Relaxed structures: Fe

A uniaxial stress strained pure Fe along [111]. Positive strain is tensile. The atoms and the rest of the lattice relaxed, so that the only stress is the imposed one.

Fe (Fm-3m), spin-polarized, relaxed in r2SCAN (GPAW) (doubtful):
{"group": "Fm-3m", "cell": {"a": 3.665}, "sites": [["Fe", "4a", 0, 0, 0]]}

Fe (Fm-3m), spin-polarized, relaxed in rMS-RPBEl (VASP) (doubtful):
{"group": "Fm-3m", "cell": {"a": 3.63}, "sites": [["Fe", "4a", 0, 0, 0]]}

Fe (Fm-3m), +0.5% uniaxial strain along [111], spin-polarized, relaxed in PBEsol (VASP):
{"group": "R-3m", "cell": {"a": 2.408, "c": 5.932}, "sites": [["Fe", "3a", 0, 0, 0]]}

Fe (Fm-3m), +0.5% uniaxial strain along [111], spin-polarized, relaxed in r2SCAN (GPAW) (doubtful):
{"group": "R-3m", "cell": {"a": 2.588, "c": 6.38}, "sites": [["Fe", "3a", 0, 0, 0]]}

Fe (Fm-3m), +1% uniaxial strain along [111], spin-polarized, relaxed in PBEsol (VASP):
{"group": "R-3m", "cell": {"a": 2.406, "c": 5.961}, "sites": [["Fe", "3a", 0, 0, 0]]}

Fe (Fm-3m), +1% uniaxial strain along [111], spin-polarized, relaxed in r2SCAN (GPAW) (doubtful):
{"group": "R-3m", "cell": {"a": 2.584, "c": 6.412}, "sites": [["Fe", "3a", 0, 0, 0]]}

Fe (Fm-3m), +1% uniaxial strain along [111], spin-polarized, relaxed in rMS-RPBEl (VASP) (doubtful):
{"group": "R-3m", "cell": {"a": 2.62, "c": 6.068}, "sites": [["Fe", "3a", 0, 0, 0]]}

Fe (Fm-3m), +1.5% uniaxial strain along [111], spin-polarized, relaxed in PBEsol (VASP):
{"group": "R-3m", "cell": {"a": 2.404, "c": 5.991}, "sites": [["Fe", "3a", 0, 0, 0]]}

Fe (Fm-3m), +1.5% uniaxial strain along [111], spin-polarized, relaxed in r2SCAN (GPAW) (doubtful):
{"group": "R-3m", "cell": {"a": 2.58, "c": 6.444}, "sites": [["Fe", "3a", 0, 0, 0]]}

Fe (Fm-3m), +1.5% uniaxial strain along [111], spin-polarized, relaxed in rMS-RPBEl (VASP) (doubtful):
{"group": "R-3m", "cell": {"a": 2.614, "c": 6.098}, "sites": [["Fe", "3a", 0, 0, 0]]}

Fe (Fm-3m), +1.5% uniaxial strain along [111], other dimensions held, spin-polarized, relaxed in PBEsol (VASP):
{"group": "R-3m", "cell": {"a": 2.41, "c": 5.991}, "sites": [["Fe", "3a", 0, 0, 0]]}

Fe (Fm-3m), +1.5% uniaxial strain along [111], other dimensions held, spin-polarized, relaxed in r2SCAN (GPAW) (doubtful):
{"group": "R-3m", "cell": {"a": 2.592, "c": 6.444}, "sites": [["Fe", "3a", 0, 0, 0]]}

Fe (Fm-3m), +1.5% uniaxial strain along [111], other dimensions held, spin-polarized, relaxed in rMS-RPBEl (VASP) (doubtful):
{"group": "R-3m", "cell": {"a": 2.453, "c": 6.098}, "sites": [["Fe", "3a", 0, 0, 0]]}
